Computed properties of Y2Hf2RuIr3 (I4mm)

Y2Hf2RuIr3 was modelled from YHfIr2 (P4/mmm) by replacing 25% of the Ir by Ru in an ordered pattern.

We optimised the atoms and lattice with plane-wave r2SCAN in our DFT code, keeping the symmetry. For comparison we relaxed it with the hybrid HSEsol (our DFT code) and PBEsol (our DFT code).

Computing times, on virtual CPUs of a shared AMD EPYC server
Method | k-points | One run
r2SCAN (our DFT code) | 9×9×9 | 2.7 min on 1 CPU
PBEsol (our DFT code) | 9×9×9 | 1.7 min on 1 CPU
OFR2 (VASP) | 9×9×9 | not given
HSEsol (our DFT code) | 7×7×7 | 85 s on 8 CPUs
One run is the wall time to compute the 8-atom cell from scratch, at fixed geometry with those k-points, plus any analysis of its bands, orbitals and charges, which differs between methods.

HSEsol tends to make a metal's bands too wide and its moments too large, so a GGA is often nearer to measurement. HSEsol is HSE06's screened hybrid on PBEsol in place of PBE. The density of states is a broadened average over interpolated bands, and can be 20% or more from the value at the Fermi level itself.

Property | r2SCAN | HSEsol | PBEsol
Formation energy (eV/atom) | −0.894 | n/a | −0.776
Volume per atom (Å³) | 18.57 | 18.04 | 18.13
Bulk modulus (GPa) | n/a | n/a | 169
Density of states within 0.4 eV of E_F (states/eV per atom) | 0.43 | 0.30 | 0.49
Shear modulus (GPa) | n/a | n/a | 60
Debye temperature from elasticity (K) | n/a | n/a | 264

It has no band gap in r2SCAN. It has none in HSEsol either.

At 0 K, r2SCAN finds no imaginary vibration at the zone centre. Its r2SCAN energy of mixing from YHfIr2 and YHfRu2 in the P4/mmm structure is −22 meV/atom.

The crystal is tetragonal (I4mm). Its primitive cell in JSON:
{"lattice_angstrom": [[-3.2406, 3.2406, 0.0], [-3.2406, -3.2406, 0.0], [3.2406, 0.0, 7.0718]], "species": ["Y", "Y", "Hf", "Hf", "Ru", "Ir", "Ir", "Ir"], "fractional": [[0.0011, 0.0011, 0.0021], [0.5011, 0.5011, 0.0021], [0.2486, 0.2486, 0.4972], [0.7486, 0.7486, 0.4972], [0.1379, 0.6379, 0.2757], [0.6388, 0.1388, 0.2775], [0.3601, 0.8601, 0.7202], [0.8639, 0.3639, 0.7278]]}